Relaxed structures: PtSn

In PtSn, one Pt atom in 16 was replaced by Si, Ti or W. All runs used one cell of 32 atoms, in which the atoms and the lattice relaxed.

PtSn (P63/mmc), relaxed in r2SCAN+SOC:
{"group": "P6_3/mmc", "cell": {"a": 4.136, "c": 5.464}, "sites": [["Pt", "2a", 0, 0, 0], ["Sn", "2d", "1/3", "2/3", 0.75]]}

Si substituting for Pt in PtSn (P63/mmc), 1 in 16, relaxed in r2SCAN:
{"group": "P-3m1", "cell": {"a": 8.313, "c": 10.908}, "sites": [["Pt", "1b", 0, 0, 0.5], ["Pt", "2c", 0, 0, 0.2326], ["Pt", "3e", 0, 0.5, 0], ["Pt", "3f", 0, 0.5, 0.5], ["Pt", "6i", 0.0011, 0.5006, 0.7479], ["Si", "1a", 0, 0, 0], ["Sn", "2d", "1/3", "2/3", 0.3783], ["Sn", "2d", "1/3", "2/3", 0.8723], ["Sn", "6i", 0.1641, 0.3281, 0.6256], ["Sn", "6i", 0.1723, 0.3445, 0.1253]]}

Si substituting for Pt in PtSn (P63/mmc), 1 in 16, relaxed in PBEsol:
{"group": "P-3m1", "cell": {"a": 8.287, "c": 10.839}, "sites": [["Pt", "1b", 0, 0, 0.5], ["Pt", "2c", 0, 0, 0.2339], ["Pt", "3e", 0, 0.5, 0], ["Pt", "3f", 0, 0.5, 0.5], ["Pt", "6i", 0.0013, 0.5006, 0.7479], ["Si", "1a", 0, 0, 0], ["Sn", "2d", "1/3", "2/3", 0.3781], ["Sn", "2d", "1/3", "2/3", 0.8724], ["Sn", "6i", 0.1641, 0.3282, 0.6254], ["Sn", "6i", 0.1722, 0.3443, 0.1257]]}

Si substituting for Pt in PtSn (P63/mmc), 1 in 16, relaxed in r2SCAN+SOC:
{"group": "P-3m1", "cell": {"a": 8.329, "c": 10.842}, "sites": [["Pt", "1b", 0, 0, 0.5], ["Pt", "2c", 0, 0, 0.2291], ["Pt", "3e", 0, 0.5, 0], ["Pt", "3f", 0, 0.5, 0.5], ["Pt", "6i", 0.0008, 0.5004, 0.7481], ["Si", "1a", 0, 0, 0], ["Sn", "2d", "1/3", "2/3", 0.3786], ["Sn", "2d", "1/3", "2/3", 0.8719], ["Sn", "6i", 0.1639, 0.3277, 0.6259], ["Sn", "6i", 0.1733, 0.3466, 0.1255]]}

Ti substituting for Pt in PtSn (P63/mmc), 1 in 16, relaxed in r2SCAN:
{"group": "P-3m1", "cell": {"a": 8.297, "c": 10.981}, "sites": [["Pt", "1b", 0, 0, 0.5], ["Pt", "2c", 0, 0, 0.2403], ["Pt", "3e", 0, 0.5, 0], ["Pt", "3f", 0, 0.5, 0.5], ["Pt", "6i", 0.0023, 0.5012, 0.2522], ["Sn", "2d", "1/3", "2/3", 0.3762], ["Sn", "2d", "1/3", "2/3", 0.8724], ["Sn", "6i", 0.1646, 0.3293, 0.6253], ["Sn", "6i", 0.1711, 0.3421, 0.1278], ["Ti", "1a", 0, 0, 0]]}

Ti substituting for Pt in PtSn (P63/mmc), 1 in 16, relaxed in PBEsol:
{"group": "P-3m1", "cell": {"a": 8.269, "c": 10.905}, "sites": [["Pt", "1b", 0, 0, 0.5], ["Pt", "2c", 0, 0, 0.24], ["Pt", "3e", 0, 0.5, 0], ["Pt", "3f", 0, 0.5, 0.5], ["Pt", "6i", 0.0021, 0.5011, 0.2521], ["Sn", "2d", "1/3", "2/3", 0.3762], ["Sn", "2d", "1/3", "2/3", 0.8726], ["Sn", "6i", 0.1646, 0.3292, 0.6253], ["Sn", "6i", 0.1708, 0.3416, 0.1274], ["Ti", "1a", 0, 0, 0]]}

Ti substituting for Pt in PtSn (P63/mmc), 1 in 16, relaxed in r2SCAN+SOC:
{"group": "P-3m1", "cell": {"a": 8.296, "c": 10.955}, "sites": [["Pt", "1b", 0, 0, 0.5], ["Pt", "2c", 0, 0, 0.2404], ["Pt", "3e", 0, 0.5, 0], ["Pt", "3f", 0, 0.5, 0.5], ["Pt", "6i", 0.0022, 0.5011, 0.2522], ["Sn", "2d", "1/3", "2/3", 0.3764], ["Sn", "2d", "1/3", "2/3", 0.8726], ["Sn", "6i", 0.1646, 0.3293, 0.6252], ["Sn", "6i", 0.1711, 0.3421, 0.128], ["Ti", "1a", 0, 0, 0]]}

W substituting for Pt in PtSn (P63/mmc), 1 in 16, relaxed in r2SCAN:
{"group": "P-3m1", "cell": {"a": 8.301, "c": 10.951}, "sites": [["Pt", "1b", 0, 0, 0.5], ["Pt", "2c", 0, 0, 0.2419], ["Pt", "3e", 0, 0.5, 0], ["Pt", "3f", 0, 0.5, 0.5], ["Pt", "6i", 0.0032, 0.5016, 0.2514], ["Sn", "2d", "1/3", "2/3", 0.3754], ["Sn", "2d", "1/3", "2/3", 0.8725], ["Sn", "6i", 0.165, 0.33, 0.6259], ["Sn", "6i", 0.1697, 0.3394, 0.1237], ["W", "1a", 0, 0, 0]]}

W substituting for Pt in PtSn (P63/mmc), 1 in 16, relaxed in PBEsol:
{"group": "P-3m1", "cell": {"a": 8.27, "c": 10.888}, "sites": [["Pt", "1b", 0, 0, 0.5], ["Pt", "2c", 0, 0, 0.2427], ["Pt", "3e", 0, 0.5, 0], ["Pt", "3f", 0, 0.5, 0.5], ["Pt", "6i", 0.0031, 0.5015, 0.2513], ["Sn", "2d", "1/3", "2/3", 0.3755], ["Sn", "2d", "1/3", "2/3", 0.8726], ["Sn", "6i", 0.1651, 0.3301, 0.6259], ["Sn", "6i", 0.1694, 0.3387, 0.1238], ["W", "1a", 0, 0, 0]]}

W substituting for Pt in PtSn (P63/mmc), 1 in 16, relaxed in r2SCAN+SOC:
{"group": "P-3m1", "cell": {"a": 8.302, "c": 10.921}, "sites": [["Pt", "1b", 0, 0, 0.5], ["Pt", "2c", 0, 0, 0.2417], ["Pt", "3e", 0, 0.5, 0], ["Pt", "3f", 0, 0.5, 0.5], ["Pt", "6i", 0.0029, 0.5014, 0.2514], ["Sn", "2d", "1/3", "2/3", 0.3757], ["Sn", "2d", "1/3", "2/3", 0.8726], ["Sn", "6i", 0.165, 0.33, 0.6258], ["Sn", "6i", 0.1699, 0.3398, 0.1241], ["W", "1a", 0, 0, 0]]}
